Computed properties of Ta6Cr5Mn (Immm)

The starting structure is a calculated one from the Alexandria database (agm006134027).

How was it computed?
The geometry is from r2SCAN (our DFT code, 500 eV cutoff) under symmetry constraints. Single-point runs followed with the hybrid HSE06 (our DFT code). Values from PBEsol (our DFT code) follow a separate relaxation.

Computing times, on virtual CPUs of a shared AMD EPYC server
Method | k-points | One run
r2SCAN (our DFT code) | 7×7×7 | 93 s on 1 CPU
r2SCAN (VASP) | 7×7×7 | not given
PBEsol (our DFT code) | 7×7×7 | 56 s on 1 CPU
r2SCAN+SOC (VASP) | 7×7×7 | not given
rMS-RPBEl (VASP) | 7×7×7 | not given
r2SCAN+rVV10 (our DFT code) | 7×7×7 | 72 s on 1 CPU
HSE06 (our DFT code) | 7×7×7 | 60 s on 12 CPUs
HISS (our DFT code) | 7×7×7 | 92 s on 12 CPUs
One run is the wall time to compute the 12-atom cell from scratch, at fixed geometry with those k-points, plus any analysis of its bands, orbitals and charges, which differs between methods.

The properties listed below are for a state with no moment on Cr or Mn. The formation energy's elemental references include antiferromagnetic fcc Mn. HSE06 tends to make a metal's bands too wide and its moments too large, so a GGA is often nearer to measurement. The density of states is a broadened average over interpolated bands, and can be 20% or more from the value at the Fermi level itself.

Where are the atoms?
data_Ta6Cr5Mn
_symmetry_space_group_name_H-M 'Immm'
_symmetry_Int_Tables_number 71
_cell_length_a 4.353
_cell_length_b 6.147
_cell_length_c 13.03
_cell_angle_alpha 90
_cell_angle_beta 90
_cell_angle_gamma 90
loop_
_atom_site_label
_atom_site_fract_x
_atom_site_fract_y
_atom_site_fract_z
Cr1 0.5 0 0
Cr2 0 0 0.1664
Cr3 0 0.5 0.1666
Mn1 0 0 0.5
Ta1 0 0.2511 0
Ta2 0 0.2494 0.334

What does the calculation predict?
Property | r2SCAN | HSE06 | PBEsol
Formation energy (eV/atom) | 0.057 | n/a | −0.069
Volume per atom (Å³) | 14.53 | n/a | 14.27
Bulk modulus (GPa) | n/a | n/a | 242
Density of states within 0.4 eV of E_F (states/eV per atom) | 0.94 | 0.78 | 0.92
Shear modulus (GPa) | n/a | n/a | 84

It has no band gap in r2SCAN, and the states at the Fermi level are mainly Cr d. It has none in HSE06 or HISS either. The machine-learned potential SevenNet-0 disagrees on the shear modulus, giving 25 GPa.

What is known of its stability?
At 0 K, PBEsol finds no imaginary vibration at the zone centre. In r2SCAN it is unstable against its elements.